Relaxed structures: Ba2SrTi3O9

In Ba2SrTi3O9, one Ti atom in 6 (site 2 of 3) was replaced by Ga or Zr. All runs used one cell of 30 atoms, in which the atoms and the lattice relaxed.

Ga substituting for Ti (site 2 of 3) in Ba2SrTi3O9 (P4mm), 1 in 6, spin-polarized, relaxed in PBE (Quantum ESPRESSO):
30
Lattice="-3.9727 0 -3.9727 3.9727 0 -3.9727 0 -12.3713 3.9727" pbc="T T T"
O 0 -0.132 -5.96
O 0 -4.4 -5.94
O 0 -10.554 -3.973
Ti 0 -8.735 -3.973
O 0 -6.435 -3.973
Ti 0 -4.591 -3.973
O -1.967 -4.4 -3.973
O 1.967 -4.4 -3.973
O 0 -2.15 -3.973
Ti 0 -0.297 -3.973
O -1.987 -0.132 -3.973
O 1.987 -0.132 -3.973
Sr -1.986 -10.664 -1.986
Sr 1.986 -10.664 -1.986
O 0 -8.611 -1.999
Ba -1.986 -6.558 -1.986
Ba 1.986 -6.558 -1.986
O 0 -4.4 -2.005
Ba -1.986 -2.392 -1.986
Ba 1.986 -2.392 -1.986
O 0 -0.132 -1.985
O 0 -10.526 0
Ti 0 -8.652 0
O -1.999 -8.611 0
O 1.999 -8.611 0
O 0 -6.57 0
Ga 0 -4.581 0
O 0 -2.155 0
Ti 0 -0.321 0
O 0 -8.611 1.999

Zr substituting for Ti (site 2 of 3) in Ba2SrTi3O9 (P4mm), 1 in 6, relaxed in PBE (Quantum ESPRESSO):
30
Lattice="-4.0354 0.013 -4.0764 4.035 0.0048 -4.076 0.0129 -12.1905 4.1037" pbc="T T T"
O -0.032 -0.138 -6.185
O -0.006 -4.311 -6.036
O -0.014 -10.403 -4.118
O -0.002 -6.352 -4.071
O -1.957 -4.3 -4.061
O 1.942 -4.301 -4.061
O -0.023 -2.123 -4.076
O -2.087 -0.136 -4.092
O 1.971 -0.142 -4.089
Ti -0.082 -8.564 -3.952
Ti -0.007 -4.486 -4.044
Ti -3.974 -0.233 -3.95
Ti 0.067 -0.27 -3.943
O 0.006 -8.483 -2.108
O -0.006 -4.319 -2.088
O -0.034 -0.133 -2.09
Ba -2.04 -6.487 -2.001
Ba 1.994 -6.49 -1.997
Ba -2.008 -2.262 -1.988
Ba 2.033 -2.268 -1.984
Sr -2.026 -10.482 -1.893
Sr 2.003 -10.485 -1.884
O -0.007 -10.397 -0.07
O -1.998 -8.475 -0.021
O 2.062 -8.476 -0.022
O 0.001 -6.459 -0.002
Zr -0.007 -4.383 0.031
O -0.017 -2.185 -0.002
Ti -0.091 -8.547 0.132
O 0.005 -8.505 1.988
